Trigonal Zn2Hg4Se5Te from first principles

This crystal was modelled from Mg2Cd4Se5Te (P3m1; itself made from CdSe by substitution) by replacing Cd by Hg, then replacing Mg by Zn.

Method
Structure relaxed by r2SCAN in our DFT code. Relaxed separately: PBEsol (our DFT code), the machine-learned potential PET-OMAD-S and SG4 (VASP).

Computing times, on virtual CPUs of a shared AMD EPYC server
Method | k-points | One run
r2SCAN (our DFT code) | 9×9×2 | 2.6 min on 1 CPU
PBEsol (our DFT code) | 9×9×2 | 2.2 min on 1 CPU
SG4 (VASP) | 9×9×2 | not given
MS2 (VASP) | 9×9×2 | not given
HSE06 (VASP) | 5×5×1 | not given
HSE12s (VASP) | 5×5×1 | not given
PET-OMAD-S | n/a | under 1 s on 1 CPU
One run is the wall time to compute the 12-atom cell from scratch, at fixed geometry with those k-points, plus any analysis of its bands, orbitals and charges, which differs between methods.

SG4 is a GGA for solids, built on the semiclassical atom's expansion to fourth order.

Structure
The crystal is trigonal (P3m1). Its primitive cell in extended XYZ format, in Å:
12
Lattice="4.2769 0 0 -2.1384 3.7039 0 0 0 21.3325" pbc="T T T"
Zn 0 0 3.359
Zn 2.138 1.235 14.249
Se 2.138 1.235 2.681
Se 0 0 13.566
Se 2.138 1.235 9.901
Se 0 0 20.346
Se 2.138 1.235 16.704
Hg 2.138 1.235 7.275
Hg 0 0 10.904
Hg 0 0 17.693
Hg 2.138 1.235 0.011
Te 0 0 6.009

Properties
Property | r2SCAN | PBEsol | PET-OMAD-S | SG4
Formation energy (eV/atom) | −0.379 | −0.292 | −0.295 | −0.263
Volume per atom (Å³) | 28.16 | 27.52 | 27.49 | 27.61
Bulk modulus (GPa) | n/a | 51 | 50 | n/a
Shear modulus (GPa) | n/a | 16 | 15 | n/a
Debye temperature from elasticity (K) | n/a | 164 | 158 | n/a
Highest TO phonon at Γ (cm⁻¹) | 216 | 214 | 215 | n/a

It has no band gap in r2SCAN.

Stability
At 0 K, r2SCAN finds no imaginary vibration at the zone centre, though PET-OMAD-S finds a vibration that is very soft or unstable.